Crystal record: SnZr2Se3Te3 (Cm)

This crystal was built from HfZr2Se3Te3 (Cm; itself made from ZrSe2 by substitution) by replacing Hf by Sn.

Method
The geometry is from r2SCAN+rVV10 (our DFT code, 500 eV cutoff) under symmetry constraints. Values from rVV10 (our DFT code) and BEEF-vdW (VASP) follow a separate relaxation.

Computing times, on virtual CPUs of a shared AMD EPYC server
Method | k-points | One run
r2SCAN+rVV10 (our DFT code) | 8×8×4 | 2.2 min on 2 CPUs
rVV10 (our DFT code) | 8×8×4 | 2.3 min on 1 CPU
BEEF-vdW (VASP) | 8×8×4 | not given
r2SCAN (our DFT code) | 8×8×4 | 3 min on 2 CPUs
HSE06 (our DFT code) | 8×8×4 | 2 min on 12 CPUs
One run is the wall time to compute the 9-atom cell from scratch, at fixed geometry with those k-points, plus any analysis of its bands, orbitals and charges, which differs between methods.

BEEF-vdW is a GGA with nonlocal correlation for dispersion forces, fitted with surface chemistry in mind. The density of states is a broadened average over interpolated bands, and can be 20% or more from the value at the Fermi level itself.

Structure
The crystal is monoclinic (Cm). Its primitive cell in POSCAR format:
SnZr2Se3Te3
1.0
0 -3.8718 0
-7.3769 1.9359 0.0119
2.7467 0 -9.1902
Se Zr Te Sn
3 2 3 1
Direct
0.1876 0.3752 0.1416
0.1483 0.2966 0.5316
0.5248 0.0495 0.8022
0.0092 0.0184 0.9851
0.3352 0.6703 0.6728
0.7986 0.5971 0.8742
0.4635 0.927 0.1873
0.8698 0.7395 0.4682
0.6632 0.3263 0.3368

Properties
Property | r2SCAN+rVV10 | rVV10 | BEEF-vdW
Formation energy (eV/atom) | −0.921 | −0.737 | −0.764
Volume per atom (Å³) | 29.15 | 29.67 | 31.67
Bulk modulus (GPa) | n/a | 29 | n/a
Density of states at E_F (states/eV per atom) | 0.23 | 0.38 | 0.27
Shear modulus (GPa) | n/a | 14 | n/a
Highest phonon at Γ (cm⁻¹) | 234 | 214 | n/a

It has no band gap in r2SCAN+rVV10, and the states at the Fermi level are mainly Zr d and Te p. It has none in HSE06 either.

Stability
At 0 K, r2SCAN+rVV10 finds no imaginary vibration at the zone centre.